Relaxed structures: Zr2CSi

In Zr2CSi, every Zr atom was replaced by Ti or Nb. Each began in the structure of Zr2CSi, and the atoms and the lattice relaxed within its symmetry.

Zr2CSi (Pmmn), unstable to distortion according to a learned potential, relaxed in PBE (VASP):
{"group": "Pmmn", "origin": 2, "cell": {"a": 3.311, "b": 5.162, "c": 7.615}, "sites": [["C", "2b", 0.25, 0.75, 0.6144], ["Si", "2b", 0.25, 0.75, 0.1191], ["Zr", "2a", 0.25, 0.25, 0.1736], ["Zr", "2a", 0.25, 0.25, 0.5944]]}

Ti2CSi (Pmmn), held on the lattice of Zr2CSi, relaxed in PBE (VASP):
{"group": "Pmmn", "origin": 2, "cell": {"a": 3.311, "b": 5.162, "c": 7.614}, "sites": [["C", "2b", 0.25, 0.75, 0.6046], ["Si", "2b", 0.25, 0.75, 0.1136], ["Ti", "2a", 0.25, 0.25, 0.2087], ["Ti", "2a", 0.25, 0.25, 0.5875]]}
